Relaxed structures: Fe4CoAl2

One point defect at a time was put into Fe4CoAl2: Fe-on-Al antisite; Al-on-Fe antisite (next to 4 Al, 3 Co and 7 Fe); Fe-on-Co antisite. The perfect cell has 28 atoms. Its lattice was held, and the atoms relaxed.

A neutral Fe-on-Al antisite in Fe4CoAl2 (R-3m), 28-atom cell, spin-polarized, relaxed in PBEsol:
{"group": "R3m", "cell": {"a": 7.923, "c": 17.305}, "sites": [["Al", "3a", 0, 0, 0.2845], ["Al", "9b", 0.0008, 0.5004, 0.7152], ["Al", "9b", 0.0017, 0.5009, 0.2855], ["Co", "3a", 0, 0, 0.9993], ["Co", "9b", 0.1687, 0.3375, 0.3345], ["Fe", "3a", 0, 0, 0.1396], ["Fe", "3a", 0, 0, 0.4328], ["Fe", "3a", 0, 0, 0.5676], ["Fe", "3a", 0, 0, 0.7135], ["Fe", "3a", 0, 0, 0.8577], ["Fe", "9b", 0.0015, 0.5007, 0.5667], ["Fe", "9b", 0.0015, 0.5007, 0.8599], ["Fe", "9b", 0.0016, 0.5008, 0.141], ["Fe", "9b", 0.0059, 0.5029, 0.4322]]}

A neutral Fe-on-Al antisite in Fe4CoAl2 (R-3m), 28-atom cell, spin-polarized, relaxed in r2SCAN (doubtful):
{"group": "R3m", "cell": {"a": 8.161, "c": 17.465}, "sites": [["Al", "3a", 0, 0, 0.2842], ["Al", "9b", 0.0003, 0.5002, 0.7158], ["Al", "9b", 0.0005, 0.5002, 0.2852], ["Co", "3a", 0, 0, 0.9994], ["Co", "9b", 0.1691, 0.3382, 0.3344], ["Fe", "3a", 0, 0, 0.1369], ["Fe", "3a", 0, 0, 0.4327], ["Fe", "3a", 0, 0, 0.5664], ["Fe", "3a", 0, 0, 0.7128], ["Fe", "3a", 0, 0, 0.8595], ["Fe", "9b", 0.0015, 0.5008, 0.8634], ["Fe", "9b", 0.0018, 0.5009, 0.5658], ["Fe", "9b", 0.0038, 0.5019, 0.1382], ["Fe", "9b", 0.0055, 0.5028, 0.4332]]}

A neutral Al-on-Fe antisite (next to 4 Al, 3 Co and 7 Fe) in Fe4CoAl2 (R-3m), 28-atom cell, spin-polarized, relaxed in PBEsol:
{"group": "R3m", "cell": {"a": 7.923, "c": 17.305}, "sites": [["Al", "3a", 0, 0, 0.0641], ["Al", "3a", 0, 0, 0.2197], ["Al", "3a", 0, 0, 0.784], ["Al", "9b", 0.167, 0.334, 0.5484], ["Al", "9b", 0.1723, 0.3446, 0.1204], ["Co", "3a", 0, 0, 0.5024], ["Co", "9b", 0.1689, 0.3379, 0.8315], ["Fe", "3a", 0, 0, 0.3605], ["Fe", "3a", 0, 0, 0.6401], ["Fe", "3a", 0, 0, 0.9281], ["Fe", "9b", 0.0001, 0.5001, 0.0676], ["Fe", "9b", 0.0008, 0.5004, 0.9333], ["Fe", "9b", 0.0012, 0.5006, 0.641], ["Fe", "9b", 0.0073, 0.5036, 0.3581]]}

A neutral Al-on-Fe antisite (next to 4 Al, 3 Co and 7 Fe) in Fe4CoAl2 (R-3m), 28-atom cell, spin-polarized, relaxed in r2SCAN (doubtful):
{"group": "R3m", "cell": {"a": 8.161, "c": 17.465}, "sites": [["Al", "3a", 0, 0, 0.0662], ["Al", "3a", 0, 0, 0.221], ["Al", "3a", 0, 0, 0.7839], ["Al", "9b", 0.1681, 0.3361, 0.5488], ["Al", "9b", 0.1723, 0.3447, 0.1194], ["Co", "3a", 0, 0, 0.5023], ["Co", "9b", 0.1696, 0.3393, 0.832], ["Fe", "3a", 0, 0, 0.3641], ["Fe", "3a", 0, 0, 0.6379], ["Fe", "3a", 0, 0, 0.9287], ["Fe", "9b", 0.0044, 0.5022, 0.6374], ["Fe", "9b", 0.0061, 0.503, 0.3621], ["Fe", "9b", 0.1669, 0.3337, 0.2667], ["Fe", "9b", 0.1678, 0.3355, 0.3988]]}

A neutral Fe-on-Co antisite in Fe4CoAl2 (R-3m), 28-atom cell, spin-polarized, relaxed in PBEsol (doubtful):
{"group": "R-3m", "cell": {"a": 7.923, "c": 17.305}, "sites": [["Al", "6c", 0, 0, 0.2852], ["Al", "18h", 0.0018, 0.5009, 0.2849], ["Co", "9e", 0, 0.5, 0], ["Fe", "3a", 0, 0, 0], ["Fe", "6c", 0, 0, 0.1409], ["Fe", "6c", 0, 0, 0.433], ["Fe", "18h", 0.0005, 0.5003, 0.8592], ["Fe", "18h", 0.0012, 0.5006, 0.567]]}

A neutral Fe-on-Co antisite in Fe4CoAl2 (R-3m), 28-atom cell, spin-polarized, relaxed in r2SCAN (doubtful):
{"group": "R-3m", "cell": {"a": 8.161, "c": 17.465}, "sites": [["Al", "6c", 0, 0, 0.2843], ["Al", "18h", 0.0049, 0.5025, 0.2839], ["Co", "9e", 0, 0.5, 0], ["Fe", "3a", 0, 0, 0], ["Fe", "6c", 0, 0, 0.1382], ["Fe", "6c", 0, 0, 0.434], ["Fe", "18h", 0.0008, 0.5004, 0.137], ["Fe", "18h", 0.0023, 0.5011, 0.5667]]}
